Computed properties of NbCr8 (I4/mmm)

This crystal was derived from MoCr8 (I4/mmm) by replacing Mo by Nb.

VASP relaxed the cell in r2SCAN, with PBE PAW potentials (Cr, Nb_sv), a 450 eV cutoff, Gaussian smearing of 0.1 eV. That geometry also served for LDA (VASP). A copy was also relaxed with PBEsol (Quantum ESPRESSO) and the machine-learned potential PET-OMat-S.

Computing times, on virtual CPUs of a shared Intel Xeon server
Method | k-points | One run
r2SCAN (VASP) | 11×11×11 | not given
r2SCAN (GPAW) | 11×11×11 | 13 min on 8 CPUs
PBEsol (Quantum ESPRESSO) | 11×11×11 | not given
LDA (VASP) | 11×11×11 | not given
TM (VASP) | 11×11×11 | not given
TPSS (VASP) | 11×11×11 | not given
PET-OMat-S | n/a | under 1 s on 1 CPU
One run is the wall time to compute the 9-atom cell from scratch, at fixed geometry with those k-points, plus any analysis of its bands, orbitals and charges, which differs between methods.

The properties listed below are for a state with no moment on Cr. The density of states is a broadened average over interpolated bands, and can be 20% or more from the value at the Fermi level itself.

data_NbCr8
_symmetry_space_group_name_H-M 'I4/mmm'
_symmetry_Int_Tables_number 139
_cell_length_a 8.656
_cell_length_b 8.656
_cell_length_c 2.882
_cell_angle_alpha 90
_cell_angle_beta 90
_cell_angle_gamma 90
loop_
_atom_site_label
_atom_site_fract_x
_atom_site_fract_y
_atom_site_fract_z
Cr1 0.3255 0.3255 0
Cr2 0 0.3389 0
Nb1 0 0 0

At 0 K, PET-OMat-S finds no imaginary vibration in a supercell of 18 atoms. In r2SCAN it is unstable against its elements.

Method | Formation energy (eV/atom) | Volume per atom (Å³) | Bulk modulus (GPa) | Density of states at E_F (states/eV per atom)
r2SCAN | 0.307 | 12.00 | n/a | 0.59
PBEsol | 0.058 | 11.87 | n/a | 0.65
PET-OMat-S | 0.065 | 12.35 | 206 | n/a
LDA | n/a | n/a | n/a | 0.68

It has no band gap in r2SCAN, and the states at the Fermi level are mainly Cr d.